Tetragonal ScZnIn2 from first principles

The starting structure is a calculated one from the Alexandria database (agm003186995).

How was it computed?
r2SCAN: meta-GGA DFT (our DFT code), gave the structure
PBEsol: plane-wave DFT (our DFT code), relaxed for itself

Computing times, on virtual CPUs of a shared AMD EPYC server
Method | k-points | One run
r2SCAN (our DFT code) | 8×8×9 | 27 s on 1 CPU
PBEsol (our DFT code) | 8×8×9 | 12 s on 1 CPU
mBEEF (VASP) | 8×8×9 | not given
TPSS (VASP) | 8×8×9 | not given
HISS (our DFT code) | 7×7×7 | 47 s on 2 CPUs
HSE06 (our DFT code) | 7×7×7 | 40 s on 2 CPUs
RPA@r2SCAN (VASP) | n/a | not given
One run is the wall time to compute the 4-atom cell from scratch, at fixed geometry with those k-points, plus any analysis of its bands, orbitals and charges, which differs between methods. The RPA's time for a cell covers about twenty starts of its program, on the primitive cell and several k-meshes, which count as one run.

The plasma energy is the unscreened one, from the bands' slopes on the Fermi surface, which was sampled on a fine grid of its own, and not on the k-mesh. It is not the plasmon's energy, which is shifted by transitions between bands. Among metals that have been measured, Drude fits to optical data mostly come within 10% of such values for simple and noble metals. They are up to about 40% lower for transition metals and their compounds, and lower still for strongly correlated ones. The mean over directions is a root mean square. The resistivity is only the part that phonons cause in a perfect, ordered crystal, by the Boltzmann equation with harmonic phonons and no thermal expansion. In tests, half of 74 compounds measured 1.1 to 2 times r2SCAN's value, or 1.2 to 2.1 times PBEsol's, in part from their defects. A quarter measured more, carbides often several times as much, and a few about a third less than was computed. The mean over directions is the inverse of the mean conductivity, and is near a polycrystal's value.

Where are the atoms?
The crystal is tetragonal (P4/mmm). Its primitive cell in POSCAR format:
ScZnIn2
1.0
4.3504 0 0
0 4.3504 0
0 0 4.2797
Sc Zn In
1 1 2
Direct
0 0 0
0.5 0.5 0
0 0.5 0.5
0.5 0 0.5

What is known of its stability?
At 0 K, r2SCAN finds no imaginary vibration in a supercell of 108 atoms. The RPA's numerical error is about 5 meV per atom in a crystal with a clear gap and 15 in one without, or at times three times that, so it doesn't resolve smaller differences. In RPA@r2SCAN (VASP), at the r2SCAN geometry, this crystal's formation energy from the elements is −0.343 eV/atom.

What does the calculation predict?
Formation energy (eV/atom): r2SCAN gives −0.395, PBEsol gives −0.366
Volume per atom (Å³): r2SCAN gives 20.25, PBEsol gives 19.72
Resistivity from phonons at 300 K (mean over directions), in μΩ cm: r2SCAN gives 10.2, PBEsol gives 10.3
Drude plasma energy (mean over directions), in eV: r2SCAN gives 5.40, PBEsol gives 5.27

It has no band gap in r2SCAN. It has none in HISS or HSE06 either.